Relaxed structures: Hf2ZrS5Se

In a sheet of Hf2ZrS5Se, every Zr atom was replaced by Ti, Sn or Pt. Each began in the structure of Hf2ZrS5Se, and the atoms and the in-plane lattice relaxed within its symmetry.

A sheet of Hf2ZrS5Se, relaxed in PBE (VASP):
9
Lattice="9.7215 0.0002 0 -0.6962 3.6125 0 0 0 16.0731" pbc="T T F"
Se 2.085 0.402 6.476
S 8.301 1.6 6.687
S 4.885 2.815 6.69
Hf 6.249 1.204 8.127
Hf 2.801 2.413 8.113
Zr 9.007 3.609 8.135
S 4.151 0.8 9.537
S 0.731 2.014 9.544
S 6.916 3.206 9.575

A sheet of Hf2TiS5Se, relaxed in PBE (VASP):
9
Lattice="9.5013 -0.0008 0 -0.6808 3.5327 0 0 0 16.0678" pbc="T T F"
Se 1.951 0.376 6.511
S 8.208 1.582 6.721
S 4.755 2.748 6.674
Hf 6.157 1.187 8.11
Ti 8.804 3.529 8.125
Hf 2.701 2.352 8.162
S 0.602 1.948 9.499
S 4.071 0.785 9.586
S 6.854 3.153 9.555

A sheet of Hf2SnS5Se, relaxed in PBE (VASP):
9
Lattice="9.7899 0.0124 0 -0.6966 3.6144 0 0 0 16.1022" pbc="T T F"
Se 2.144 0.413 6.408
S 8.286 1.597 6.719
S 4.997 2.837 6.781
Hf 2.864 2.426 8.03
Sn 0.008 0.001 8.08
Hf 6.266 1.208 8.327
S 0.74 2.017 9.517
S 4.093 0.789 9.553
S 6.976 3.219 9.69

A sheet of Hf2PtS5Se, relaxed in PBE (VASP):
9
Lattice="9.3081 -0.0634 0 -0.6903 3.5816 0 0 0 16.0759" pbc="T T F"
Se 1.881 0.363 6.473
S 8.066 1.554 6.712
S 4.735 2.77 6.731
Hf 2.656 2.369 8.101
Pt 8.55 3.505 8.082
Hf 6.106 1.177 8.225
S 0.478 1.949 9.396
S 3.915 0.755 9.573
S 6.702 3.149 9.688

A sheet of Hf2TiS5Se, held on the lattice of Hf2ZrS5Se, relaxed in PBE (VASP):
9
Lattice="9.7216 0.0003 0 -0.6962 3.6125 0 0 0 16.0731" pbc="T T F"
Se 1.995 0.384 6.543
S 4.867 2.811 6.702
S 8.398 1.619 6.75
Hf 6.301 1.214 8.093
Ti 9.004 3.609 8.129
Hf 2.764 2.406 8.159
S 4.167 0.803 9.538
S 0.622 1.993 9.46
S 7.009 3.224 9.51
